Trigonal Rb2AgI3 from first principles

Rb2AgI3 was derived from K2AgCl3 (P-3m1; itself made from KCl by substitution) by replacing Cl by I, then replacing K by Rb.

r2SCAN: meta-GGA DFT (VASP), gave the structure
HSE06@PBE: hybrid DFT (GPAW), at the r2SCAN geometry
PBEsol: plane-wave DFT (VASP), relaxed for itself

Computing times, on virtual CPUs of a shared Intel Xeon server
Method | k-points | One run
r2SCAN (VASP) | 6×6×2 | not given
r2SCAN (GPAW) | 6×6×2 | 4.1 min on 6 CPUs
PBEsol (VASP) | 6×6×2 | not given
TPSS (Quantum ESPRESSO) | 6×6×2 | not given
HSE06@PBE (GPAW) | 3×3×1 | 42 s on 2 CPUs
One run is the wall time to compute the 6-atom cell from scratch, at fixed geometry with those k-points, plus any analysis of its bands, orbitals and charges, which differs between methods.

A machine-learned potential finds that this structure, once disturbed, distorts and gains at least 58 meV per atom. Spin-orbit coupling is left out of the properties listed below, though the crystal holds I. The formation energy's elemental references include the I2 molecule.

Property | r2SCAN | HSE06@PBE | PBEsol
Band gap (eV) | 2.94 | 3.46 | 2.30
Formation energy (eV/atom) | −1.309 | n/a | −1.143
Volume per atom (Å³) | 41.54 | n/a | 39.22
Mean static permittivity | n/a | n/a | 9.3
Harmonic-mean electron mass (m_e) | 0.337 | n/a | 0.284
Long-wavelength refractive index | n/a | n/a | 1.97

In r2SCAN the gap is nearly direct; the valence edge is mainly I p and Ag d; the conduction edge is mainly Ag s and I s.

At 0 K, PBEsol finds almost no stiffness against one strain.

{"space_group": "P-3m1 (No. 164)", "abc_angstrom": [4.813, 4.813, 12.423], "angles": [90, 90, 120], "sites": [["I", "1b", 0, 0, 0.5], ["I", "2d", 0.6667, 0.3333, 0.1241], ["Rb", "2d", 0.3333, 0.6667, 0.3124], ["Ag", "1a", 0, 0, 0]]}

Rb has 6 I at 3.63 Å; Ag has 6 I at 3.18 Å.